Relaxed structures: ZnInGaSnN4

In ZnInGaSnN4, every Sn atom was replaced by Ge, Zr or Hf. Each began in the structure of ZnInGaSnN4, and the atoms and the lattice relaxed within its symmetry.

ZnInGaSnN4 (Pm), relaxed in optB86b-vdW (VASP):
{"group": "Pm", "cell": {"a": 4.754, "b": 3.383, "c": 6.802, "beta": 90.03}, "sites": [["Ga", "1a", 0.0033, 0, 0.7626], ["In", "1a", 0.9994, 0, 0.2322], ["N", "1a", 0.2431, 0, 0.5163], ["N", "1a", 0.2566, 0, 0.9796], ["N", "1b", 0.7218, 0.5, 0.25], ["N", "1b", 0.7778, 0.5, 0.7539], ["Sn", "1b", 0.5088, 0.5, 0.5132], ["Zn", "1b", 0.4891, 0.5, 0.9922]]}

ZnInGaSnN4 (Pm), relaxed in r2SCAN+SOC (our DFT code):
{"group": "Pm", "cell": {"a": 4.729, "b": 3.366, "c": 6.77, "beta": 90.05}, "sites": [["Ga", "1a", 0.0036, 0, 0.7623], ["In", "1a", 0.999, 0, 0.2321], ["N", "1a", 0.2444, 0, 0.5162], ["N", "1a", 0.2557, 0, 0.9797], ["N", "1b", 0.7218, 0.5, 0.2513], ["N", "1b", 0.778, 0.5, 0.7527], ["Sn", "1b", 0.5083, 0.5, 0.5134], ["Zn", "1b", 0.4893, 0.5, 0.9923]]}

ZnInGaSnN4 (Pm), relaxed in SCAN+rVV10 (VASP):
{"group": "Pm", "cell": {"a": 4.716, "b": 3.362, "c": 6.761, "beta": 90.01}, "sites": [["Ga", "1a", 0.0036, 0, 0.7629], ["In", "1a", 0.9996, 0, 0.2321], ["N", "1a", 0.2432, 0, 0.5158], ["N", "1a", 0.2569, 0, 0.9797], ["N", "1b", 0.7222, 0.5, 0.2502], ["N", "1b", 0.7776, 0.5, 0.7536], ["Sn", "1b", 0.5085, 0.5, 0.5132], ["Zn", "1b", 0.4884, 0.5, 0.9925]]}

ZnInGaSnN4 (Pm), relaxed in HSE06 (our DFT code):
{"group": "Pm", "cell": {"a": 4.727, "b": 3.363, "c": 6.764, "beta": 90.06}, "sites": [["Ga", "1a", 0.0035, 0, 0.7618], ["In", "1a", 0.9984, 0, 0.2328], ["N", "1a", 0.2467, 0, 0.5155], ["N", "1a", 0.2527, 0, 0.9806], ["N", "1b", 0.724, 0.5, 0.2532], ["N", "1b", 0.7776, 0.5, 0.7504], ["Sn", "1b", 0.5082, 0.5, 0.513], ["Zn", "1b", 0.4888, 0.5, 0.9927]]}

ZnInGaSnN4 (Pm), relaxed in HISS+SOC (our DFT code):
{"group": "Pm", "cell": {"a": 4.693, "b": 3.339, "c": 6.714, "beta": 90.09}, "sites": [["Ga", "1a", 0.0033, 0, 0.7617], ["In", "1a", 0.9981, 0, 0.2327], ["N", "1a", 0.2475, 0, 0.5152], ["N", "1a", 0.2519, 0, 0.9809], ["N", "1b", 0.7248, 0.5, 0.2546], ["N", "1b", 0.7776, 0.5, 0.749], ["Sn", "1b", 0.5072, 0.5, 0.5129], ["Zn", "1b", 0.4896, 0.5, 0.993]]}

ZnInGaSnN4 (Pm), relaxed in optB88-vdW (CP2K):
{"group": "Pm", "cell": {"a": 4.802, "b": 3.421, "c": 6.875, "beta": 90.09}, "sites": [["Ga", "1a", 0.0027, 0, 0.7629], ["In", "1a", 0.9992, 0, 0.2321], ["N", "1a", 0.2454, 0, 0.5163], ["N", "1a", 0.2563, 0, 0.9798], ["N", "1b", 0.7224, 0.5, 0.2506], ["N", "1b", 0.7763, 0.5, 0.7534], ["Sn", "1b", 0.5094, 0.5, 0.5125], ["Zn", "1b", 0.4883, 0.5, 0.9925]]}

ZnInGaGeN4 (Pm), relaxed in r2SCAN (our DFT code):
{"group": "Pm", "cell": {"a": 4.611, "b": 3.249, "c": 6.629, "beta": 90.19}, "sites": [["Ga", "1a", 0.0021, 0, 0.7529], ["Ge", "1b", 0.5151, 0.5, 0.5112], ["In", "1a", 0.0012, 0, 0.244], ["N", "1a", 0.2427, 0, 0.981], ["N", "1a", 0.2818, 0, 0.5186], ["N", "1b", 0.7056, 0.5, 0.2688], ["N", "1b", 0.7621, 0.5, 0.7325], ["Zn", "1b", 0.4894, 0.5, 0.991]]}

ZnInGaGeN4 (Pm), relaxed in PBEsol (our DFT code):
{"group": "Pm", "cell": {"a": 4.611, "b": 3.248, "c": 6.61, "beta": 90.16}, "sites": [["Ga", "1a", 0.0017, 0, 0.7533], ["Ge", "1b", 0.5147, 0.5, 0.5109], ["In", "1a", 0.0013, 0, 0.244], ["N", "1a", 0.2448, 0, 0.9813], ["N", "1a", 0.2807, 0, 0.5183], ["N", "1b", 0.7059, 0.5, 0.2669], ["N", "1b", 0.7614, 0.5, 0.7342], ["Zn", "1b", 0.4895, 0.5, 0.9912]]}

ZnInGaGeN4 (Pm), relaxed in r2SCAN+SOC (our DFT code):
{"group": "Pm", "cell": {"a": 4.611, "b": 3.248, "c": 6.629, "beta": 90.19}, "sites": [["Ga", "1a", 0.0021, 0, 0.7529], ["Ge", "1b", 0.5151, 0.5, 0.5111], ["In", "1a", 0.0012, 0, 0.244], ["N", "1a", 0.2427, 0, 0.981], ["N", "1a", 0.2818, 0, 0.5186], ["N", "1b", 0.7057, 0.5, 0.2688], ["N", "1b", 0.762, 0.5, 0.7325], ["Zn", "1b", 0.4894, 0.5, 0.9911]]}

ZnInGaGeN4 (Pm), relaxed in HSE06 (our DFT code):
{"group": "Pm", "cell": {"a": 4.609, "b": 3.247, "c": 6.629, "beta": 90.18}, "sites": [["Ga", "1a", 0.002, 0, 0.7526], ["Ge", "1b", 0.5154, 0.5, 0.5108], ["In", "1a", 0.0009, 0, 0.2447], ["N", "1a", 0.24, 0, 0.9819], ["N", "1a", 0.2829, 0, 0.5178], ["N", "1b", 0.7081, 0.5, 0.2698], ["N", "1b", 0.7622, 0.5, 0.7311], ["Zn", "1b", 0.4883, 0.5, 0.9913]]}

ZnInGaGeN4 (Pm), relaxed in HISS+SOC (our DFT code):
{"group": "Pm", "cell": {"a": 4.576, "b": 3.223, "c": 6.583, "beta": 90.2}, "sites": [["Ga", "1a", 0.0019, 0, 0.7526], ["Ge", "1b", 0.5145, 0.5, 0.5108], ["In", "1a", 0.0007, 0, 0.2444], ["N", "1a", 0.2394, 0, 0.9821], ["N", "1a", 0.283, 0, 0.5174], ["N", "1b", 0.7091, 0.5, 0.2709], ["N", "1b", 0.7623, 0.5, 0.7303], ["Zn", "1b", 0.4891, 0.5, 0.9915]]}

ZnInGaGeN4 (Pm), relaxed in optB88-vdW (CP2K):
{"group": "Pm", "cell": {"a": 4.687, "b": 3.303, "c": 6.72, "beta": 90.21}, "sites": [["Ga", "1a", 0.0017, 0, 0.7529], ["Ge", "1b", 0.5165, 0.5, 0.5109], ["In", "1a", 0.001, 0, 0.2439], ["N", "1a", 0.2437, 0, 0.981], ["N", "1a", 0.2819, 0, 0.5183], ["N", "1b", 0.7062, 0.5, 0.2682], ["N", "1b", 0.7613, 0.5, 0.7336], ["Zn", "1b", 0.4878, 0.5, 0.9913]]}

ZnInGaZrN4 (Pm), relaxed in PBEsol (our DFT code):
{"group": "Pm", "cell": {"a": 4.742, "b": 3.393, "c": 6.686, "beta": 90.05}, "sites": [["Ga", "1a", 0.997, 0, 0.7625], ["In", "1a", 0.0027, 0, 0.2323], ["N", "1a", 0.7386, 0, 0.9802], ["N", "1a", 0.7531, 0, 0.5148], ["N", "1b", 0.221, 0.5, 0.7509], ["N", "1b", 0.279, 0.5, 0.2539], ["Zn", "1b", 0.5088, 0.5, 0.9912], ["Zr", "1b", 0.4997, 0.5, 0.5142]]}

ZnInGaZrN4 (Pm), relaxed in r2SCAN+SOC (our DFT code):
{"group": "Pm", "cell": {"a": 4.754, "b": 3.404, "c": 6.712, "beta": 90.04}, "sites": [["Ga", "1a", 0.9965, 0, 0.7624], ["In", "1a", 0.0031, 0, 0.2316], ["N", "1a", 0.7401, 0, 0.9798], ["N", "1a", 0.7539, 0, 0.5148], ["N", "1b", 0.2199, 0.5, 0.7505], ["N", "1b", 0.2781, 0.5, 0.2548], ["Zn", "1b", 0.5087, 0.5, 0.9917], ["Zr", "1b", 0.4997, 0.5, 0.5144]]}

ZnInGaZrN4 (Pm), relaxed in HSE06 (our DFT code):
{"group": "Pm", "cell": {"a": 4.752, "b": 3.404, "c": 6.713, "beta": 90.05}, "sites": [["Ga", "1a", 0.9965, 0, 0.7619], ["In", "1a", 0.0032, 0, 0.2328], ["N", "1a", 0.7435, 0, 0.9808], ["N", "1a", 0.7516, 0, 0.5141], ["N", "1b", 0.2203, 0.5, 0.7481], ["N", "1b", 0.2759, 0.5, 0.2565], ["Zn", "1b", 0.5099, 0.5, 0.9921], ["Zr", "1b", 0.4991, 0.5, 0.5137]]}

ZnInGaZrN4 (Pm), relaxed in HISS+SOC (our DFT code):
{"group": "Pm", "cell": {"a": 4.724, "b": 3.386, "c": 6.675, "beta": 90.07}, "sites": [["Ga", "1a", 0.9964, 0, 0.7622], ["In", "1a", 0.0036, 0, 0.2324], ["N", "1a", 0.7442, 0, 0.9809], ["N", "1a", 0.7535, 0, 0.5135], ["N", "1b", 0.2193, 0.5, 0.7485], ["N", "1b", 0.2742, 0.5, 0.2563], ["Zn", "1b", 0.5096, 0.5, 0.9925], ["Zr", "1b", 0.4992, 0.5, 0.5138]]}

ZnInGaZrN4 (Pm), relaxed in optB88-vdW (CP2K):
{"group": "Pm", "cell": {"a": 4.811, "b": 3.444, "c": 6.795, "beta": 90.06}, "sites": [["Ga", "1a", 0.0023, 0, 0.7619], ["In", "1a", 0.9975, 0, 0.2334], ["N", "1a", 0.2521, 0, 0.516], ["N", "1a", 0.2593, 0, 0.9802], ["N", "1b", 0.72, 0.5, 0.2559], ["N", "1b", 0.7774, 0.5, 0.7482], ["Zn", "1b", 0.4904, 0.5, 0.9907], ["Zr", "1b", 0.5008, 0.5, 0.5136]]}

ZnInGaHfN4 (Pm), relaxed in PBEsol (our DFT code):
{"group": "Pm", "cell": {"a": 4.732, "b": 3.382, "c": 6.673, "beta": 90.02}, "sites": [["Ga", "1a", 0.0028, 0, 0.7618], ["Hf", "1b", 0.5003, 0.5, 0.5138], ["In", "1a", 0.9971, 0, 0.2334], ["N", "1a", 0.2516, 0, 0.5154], ["N", "1a", 0.26, 0, 0.9806], ["N", "1b", 0.7199, 0.5, 0.2554], ["N", "1b", 0.7778, 0.5, 0.7485], ["Zn", "1b", 0.4907, 0.5, 0.991]]}

ZnInGaHfN4 (Pm), relaxed in optB86b-vdW (VASP):
{"group": "Pm", "cell": {"a": 4.76, "b": 3.404, "c": 6.714, "beta": 90.01}, "sites": [["Ga", "1a", 0.0027, 0, 0.7614], ["Hf", "1b", 0.5, 0.5, 0.5141], ["In", "1a", 0.997, 0, 0.2335], ["N", "1a", 0.2527, 0, 0.5157], ["N", "1a", 0.2591, 0, 0.9802], ["N", "1b", 0.7195, 0.5, 0.2566], ["N", "1b", 0.7781, 0.5, 0.7475], ["Zn", "1b", 0.4908, 0.5, 0.991]]}

ZnInGaHfN4 (Pm), relaxed in r2SCAN+SOC (our DFT code):
{"group": "Pm", "cell": {"a": 4.741, "b": 3.39, "c": 6.696, "beta": 90.04}, "sites": [["Ga", "1a", 0.0032, 0, 0.7615], ["Hf", "1b", 0.5004, 0.5, 0.514], ["In", "1a", 0.9968, 0, 0.2329], ["N", "1a", 0.2517, 0, 0.5155], ["N", "1a", 0.2582, 0, 0.9802], ["N", "1b", 0.7204, 0.5, 0.2568], ["N", "1b", 0.7785, 0.5, 0.7477], ["Zn", "1b", 0.4908, 0.5, 0.9914]]}

ZnInGaHfN4 (Pm), relaxed in SCAN+rVV10 (VASP):
{"group": "Pm", "cell": {"a": 4.72, "b": 3.379, "c": 6.673, "beta": 90.02}, "sites": [["Ga", "1a", 0.9976, 0, 0.762], ["Hf", "1b", 0.5003, 0.5, 0.5136], ["In", "1a", 0.0023, 0, 0.2341], ["N", "1a", 0.741, 0, 0.9804], ["N", "1a", 0.7475, 0, 0.5157], ["N", "1b", 0.223, 0.5, 0.7467], ["N", "1b", 0.2805, 0.5, 0.257], ["Zn", "1b", 0.5078, 0.5, 0.9904]]}

ZnInGaHfN4 (Pm), relaxed in HSE06 (our DFT code):
{"group": "Pm", "cell": {"a": 4.743, "b": 3.395, "c": 6.706, "beta": 90.0}, "sites": [["Ga", "1a", 0.0032, 0, 0.7614], ["Hf", "1b", 0.5009, 0.5, 0.5134], ["In", "1a", 0.9966, 0, 0.2334], ["N", "1a", 0.2519, 0, 0.5147], ["N", "1a", 0.2555, 0, 0.981], ["N", "1b", 0.7233, 0.5, 0.2575], ["N", "1b", 0.7788, 0.5, 0.7465], ["Zn", "1b", 0.4898, 0.5, 0.992]]}

ZnInGaHfN4 (Pm), relaxed in HISS+SOC (our DFT code):
{"group": "Pm", "cell": {"a": 4.714, "b": 3.375, "c": 6.667, "beta": 90.0}, "sites": [["Ga", "1a", 0.9967, 0, 0.7617], ["Hf", "1b", 0.4991, 0.5, 0.5134], ["In", "1a", 0.0037, 0, 0.2331], ["N", "1a", 0.7453, 0, 0.9813], ["N", "1a", 0.7496, 0, 0.5141], ["N", "1b", 0.2204, 0.5, 0.7467], ["N", "1b", 0.2751, 0.5, 0.2575], ["Zn", "1b", 0.51, 0.5, 0.9923]]}

ZnInGaHfN4 (Pm), relaxed in optB88-vdW (CP2K):
{"group": "Pm", "cell": {"a": 4.789, "b": 3.43, "c": 6.77, "beta": 90.11}, "sites": [["Ga", "1a", 0.0019, 0, 0.7603], ["Hf", "1b", 0.5008, 0.5, 0.5134], ["In", "1a", 0.997, 0, 0.2349], ["N", "1a", 0.2576, 0, 0.9805], ["N", "1a", 0.2594, 0, 0.5164], ["N", "1b", 0.7179, 0.5, 0.2589], ["N", "1b", 0.7753, 0.5, 0.7448], ["Zn", "1b", 0.49, 0.5, 0.9909]]}

ZnInGaGeN4 (Pm), held on the lattice of ZnInGaSnN4, relaxed in r2SCAN (our DFT code):
{"group": "Pm", "cell": {"a": 4.731, "b": 3.366, "c": 6.771, "beta": 90.06}, "sites": [["Ga", "1a", 0.0037, 0, 0.7519], ["Ge", "1b", 0.5201, 0.5, 0.5109], ["In", "1a", 0.9977, 0, 0.2451], ["N", "1a", 0.2386, 0, 0.9817], ["N", "1a", 0.2864, 0, 0.5178], ["N", "1b", 0.7101, 0.5, 0.2699], ["N", "1b", 0.7648, 0.5, 0.7309], ["Zn", "1b", 0.4787, 0.5, 0.9919]]}

ZnInGaGeN4 (Pm), held on the lattice of ZnInGaSnN4, relaxed in PBEsol (our DFT code):
{"group": "Pm", "cell": {"a": 4.723, "b": 3.361, "c": 6.755, "beta": 90.02}, "sites": [["Ga", "1a", 0.0033, 0, 0.7524], ["Ge", "1b", 0.5193, 0.5, 0.5107], ["In", "1a", 0.9981, 0, 0.2449], ["N", "1a", 0.2409, 0, 0.9819], ["N", "1a", 0.285, 0, 0.5175], ["N", "1b", 0.7101, 0.5, 0.2679], ["N", "1b", 0.7637, 0.5, 0.7327], ["Zn", "1b", 0.4797, 0.5, 0.992]]}

ZnInGaGeN4 (Pm), held on the lattice of ZnInGaSnN4, relaxed in r2SCAN+SOC (our DFT code):
{"group": "Pm", "cell": {"a": 4.73, "b": 3.365, "c": 6.77, "beta": 90.05}, "sites": [["Ga", "1a", 0.0037, 0, 0.7519], ["Ge", "1b", 0.5201, 0.5, 0.5109], ["In", "1a", 0.9977, 0, 0.2451], ["N", "1a", 0.2386, 0, 0.9817], ["N", "1a", 0.2864, 0, 0.5178], ["N", "1b", 0.7102, 0.5, 0.2698], ["N", "1b", 0.7647, 0.5, 0.7309], ["Zn", "1b", 0.4787, 0.5, 0.9919]]}

ZnInGaGeN4 (Pm), held on the lattice of ZnInGaSnN4, relaxed in HSE06 (our DFT code):
{"group": "Pm", "cell": {"a": 4.727, "b": 3.363, "c": 6.764, "beta": 90.06}, "sites": [["Ga", "1a", 0.0035, 0, 0.7516], ["Ge", "1b", 0.5205, 0.5, 0.5105], ["In", "1a", 0.9972, 0, 0.2457], ["N", "1a", 0.2358, 0, 0.9826], ["N", "1a", 0.2878, 0, 0.517], ["N", "1b", 0.7128, 0.5, 0.2711], ["N", "1b", 0.7649, 0.5, 0.7295], ["Zn", "1b", 0.4775, 0.5, 0.9921]]}

ZnInGaGeN4 (Pm), held on the lattice of ZnInGaSnN4, relaxed in HISS+SOC (our DFT code):
{"group": "Pm", "cell": {"a": 4.693, "b": 3.339, "c": 6.714, "beta": 90.09}, "sites": [["Ga", "1a", 0.0032, 0, 0.7516], ["Ge", "1b", 0.5196, 0.5, 0.5105], ["In", "1a", 0.9969, 0, 0.2455], ["N", "1a", 0.235, 0, 0.9828], ["N", "1a", 0.2883, 0, 0.5166], ["N", "1b", 0.7138, 0.5, 0.2721], ["N", "1b", 0.7652, 0.5, 0.7285], ["Zn", "1b", 0.478, 0.5, 0.9924]]}

ZnInGaGeN4 (Pm), held on the lattice of ZnInGaSnN4, relaxed in optB88-vdW (CP2K):
{"group": "Pm", "cell": {"a": 4.803, "b": 3.421, "c": 6.876, "beta": 90.09}, "sites": [["Ga", "1a", 0.0029, 0, 0.7517], ["Ge", "1b", 0.5206, 0.5, 0.5107], ["In", "1a", 0.998, 0, 0.2446], ["N", "1a", 0.2398, 0, 0.9814], ["N", "1a", 0.2844, 0, 0.5174], ["N", "1b", 0.7107, 0.5, 0.2694], ["N", "1b", 0.7633, 0.5, 0.7325], ["Zn", "1b", 0.4802, 0.5, 0.9923]]}
